Relaxed structures: InAl2As3

Films of InAl2As3 were cut with (010) or (100) faces. Each has the bulk's composition, and bare surfaces. Indices refer to the conventional cell of the ordered crystal (Pmn21). On the cubic axes of the simpler crystal in which Al and In aren't told apart, (010) is of the type {110} and (100) is of the type {110}. The in-plane lattice was held at the bulk's, and all atoms relaxed.

InAl2As3 (Pmn21), relaxed in PBEsol:
{"group": "Pmn2_1", "cell": {"a": 4.104, "b": 12.35, "c": 5.792}, "sites": [["Al", "2a", 0, 0.0786, 0.0029], ["Al", "2a", 0, 0.7603, 0.0003], ["As", "2a", 0, 0.2363, 0.2627], ["As", "2a", 0, 0.5929, 0.2251], ["As", "2a", 0, 0.9188, 0.26], ["In", "2a", 0, 0.4094, 0.999]]}

InAl2As3 (Pmn21), relaxed in r2SCAN+rVV10:
{"group": "Pmn2_1", "cell": {"a": 4.096, "b": 12.34, "c": 5.785}, "sites": [["Al", "2a", 0, 0.0787, 0.0028], ["Al", "2a", 0, 0.7604, 0.0003], ["As", "2a", 0, 0.236, 0.2628], ["As", "2a", 0, 0.5934, 0.2247], ["As", "2a", 0, 0.9188, 0.2597], ["In", "2a", 0, 0.4095, 0.9996]]}

The (010) surface of InAl2As3 (Pmn21), 12.4 Å film, relaxed in HSE06:
12
Lattice="5.8068 0 0 0 4.112 0 0 0 23.1112" pbc="T T F"
As 1.196 0 6.242
In 2.575 2.056 6.96
Al 0.129 0 8.466
As 4.543 2.056 8.667
As 1.596 0 10.501
Al 3.026 2.056 10.629
Al 0.123 0 12.482
As 4.5 2.056 12.611
As 1.639 0 14.444
Al 3.032 2.056 14.645
In 5.478 0 16.151
As 4.1 2.056 16.869

The (010) surface of InAl2As3 (Pmn21), 12.4 Å film, relaxed in PBEsol:
12
Lattice="5.7917 0 0 0 4.1044 0 0 0 23.1112" pbc="T T F"
As 1.19 0 6.239
In 2.556 2.052 6.995
Al 0.135 0 8.465
As 4.538 2.052 8.68
As 1.595 0 10.497
Al 3.018 2.052 10.636
Al 0.122 0 12.475
As 4.49 2.052 12.615
As 1.642 0 14.431
Al 3.031 2.052 14.646
In 5.452 0 16.116
As 4.086 2.052 16.873

The (010) surface of InAl2As3 (Pmn21), 12.4 Å film, relaxed in r2SCAN:
12
Lattice="5.803 0 0 0 4.1087 0 0 0 23.1112" pbc="T T F"
As 1.19 0 6.245
In 2.576 2.054 6.952
Al 0.129 0 8.471
As 4.541 2.054 8.668
As 1.596 0 10.504
Al 3.025 2.054 10.628
Al 0.123 0 12.483
As 4.498 2.054 12.608
As 1.639 0 14.444
Al 3.03 2.054 14.64
In 5.477 0 16.159
As 4.092 2.054 16.866

The (010) surface of InAl2As3 (Pmn21), 12.4 Å film, relaxed in r2SCAN+rVV10:
12
Lattice="5.7849 0 0 0 4.0963 0 0 0 23.1112" pbc="T T F"
As 1.183 0 6.248
In 2.568 2.048 6.964
Al 0.13 0 8.473
As 4.528 2.048 8.678
As 1.592 0 10.503
Al 3.015 2.048 10.633
Al 0.123 0 12.478
As 4.484 2.048 12.609
As 1.635 0 14.434
Al 3.022 2.048 14.638
In 5.461 0 16.147
As 4.076 2.048 16.863

The (100) surface of InAl2As3 (Pmn21), 12.3 Å film, relaxed in HSE06:
36
Lattice="12.3764 0 0 0 5.8068 0 0 0 23.2613" pbc="T T F"
As 7.392 1.392 6.07
As 2.902 1.587 6.294
As 11.356 1.565 6.4
In 5.124 0.309 6.825
Al 9.362 0.331 7.015
Al 0.968 0.36 7.076
In 7.307 2.764 8.346
Al 2.979 2.789 8.446
Al 11.385 2.824 8.516
As 5.052 4.114 8.483
As 1.011 4.29 8.626
As 9.419 4.32 8.625
As 7.334 1.252 10.526
As 2.954 1.44 10.547
As 11.36 1.42 10.592
In 5.091 5.678 10.62
Al 0.986 5.749 10.65
Al 9.383 5.721 10.672
Al 2.993 2.817 12.589
In 7.285 2.775 12.641
Al 11.391 2.845 12.611
As 5.043 4.155 12.735
As 1.017 4.324 12.67
As 9.422 4.343 12.715
As 2.958 1.417 14.637
As 11.366 1.387 14.636
Al 0.991 5.728 14.745
As 7.324 1.211 14.778
Al 9.397 5.692 14.815
In 5.069 5.667 14.916
Al 3.015 3.235 16.247
Al 11.408 3.263 16.185
In 7.252 3.212 16.436
As 1.02 4.468 16.861
As 9.474 4.491 16.967
As 4.985 4.296 17.191

The (100) surface of InAl2As3 (Pmn21), 12.3 Å film, relaxed in PBEsol:
36
Lattice="12.3499 0 0 0 5.7917 0 0 0 23.2613" pbc="T T F"
As 7.373 1.401 6.072
As 2.898 1.59 6.288
As 11.331 1.573 6.392
In 5.116 0.324 6.861
Al 9.338 0.347 7.045
Al 0.966 0.373 7.106
Al 2.973 2.772 8.445
In 7.295 2.751 8.351
Al 11.361 2.807 8.517
As 5.044 4.096 8.493
As 1.009 4.271 8.635
As 9.4 4.303 8.637
As 7.317 1.246 10.526
As 2.948 1.43 10.541
As 11.335 1.411 10.589
In 5.081 5.66 10.623
Al 0.982 5.726 10.654
Al 9.362 5.699 10.681
Al 2.988 2.803 12.58
In 7.269 2.764 12.639
Al 11.368 2.83 12.607
As 5.033 4.142 12.736
As 1.015 4.307 12.672
As 9.402 4.326 12.721
As 2.95 1.408 14.624
As 11.341 1.376 14.626
Al 0.989 5.703 14.744
As 7.306 1.2 14.769
Al 9.377 5.668 14.816
In 5.055 5.647 14.91
Al 3.012 3.242 16.216
Al 11.384 3.269 16.156
In 7.234 3.22 16.4
As 1.019 4.469 16.869
As 9.452 4.486 16.973
As 4.976 4.297 17.19

The (100) surface of InAl2As3 (Pmn21), 12.3 Å film, relaxed in r2SCAN:
36
Lattice="12.376 0 0 0 5.803 0 0 0 23.2613" pbc="T T F"
As 7.394 1.392 6.069
As 2.902 1.587 6.301
As 11.356 1.562 6.409
In 5.126 0.309 6.825
Al 9.362 0.328 7.005
Al 0.97 0.356 7.066
In 7.308 2.761 8.348
Al 2.977 2.788 8.45
Al 11.384 2.825 8.52
As 5.05 4.108 8.483
As 1.01 4.291 8.622
As 9.42 4.321 8.621
As 7.337 1.248 10.529
As 2.951 1.441 10.55
As 11.36 1.42 10.595
Al 0.985 5.745 10.649
In 5.091 5.676 10.62
Al 9.385 5.717 10.67
Al 2.991 2.815 12.591
In 7.285 2.775 12.642
Al 11.391 2.843 12.612
As 5.039 4.15 12.733
As 1.016 4.321 12.666
As 9.425 4.342 12.711
As 2.956 1.42 14.641
As 11.366 1.389 14.639
Al 0.992 5.727 14.741
As 7.326 1.207 14.778
Al 9.399 5.69 14.811
In 5.068 5.662 14.913
Al 11.406 3.258 16.195
Al 3.014 3.229 16.257
In 7.25 3.211 16.437
As 1.02 4.463 16.852
As 9.474 4.488 16.96
As 4.982 4.293 17.192

The (100) surface of InAl2As3 (Pmn21), 12.3 Å film, relaxed in r2SCAN+rVV10:
36
Lattice="12.3405 0 0 0 5.7849 0 0 0 23.2613" pbc="T T F"
As 7.369 1.393 6.076
As 2.898 1.586 6.305
As 11.323 1.562 6.411
In 5.113 0.309 6.843
Al 9.333 0.327 7.011
Al 0.968 0.355 7.07
In 7.287 2.75 8.355
Al 2.97 2.778 8.456
Al 11.351 2.814 8.525
As 5.037 4.094 8.497
As 1.008 4.277 8.63
As 9.392 4.307 8.629
As 7.315 1.243 10.529
As 2.943 1.435 10.551
As 11.327 1.415 10.596
In 5.076 5.659 10.626
Al 0.983 5.725 10.653
Al 9.357 5.697 10.675
Al 2.983 2.805 12.587
In 7.264 2.767 12.635
Al 11.358 2.833 12.609
As 5.026 4.136 12.732
As 1.014 4.307 12.666
As 9.397 4.328 12.71
As 2.949 1.415 14.632
As 11.333 1.384 14.631
Al 0.989 5.707 14.737
As 7.304 1.201 14.764
Al 9.371 5.67 14.806
In 5.053 5.643 14.906
Al 11.373 3.247 16.191
Al 3.007 3.219 16.251
In 7.227 3.201 16.419
As 1.017 4.454 16.85
As 9.442 4.478 16.956
As 4.971 4.285 17.186
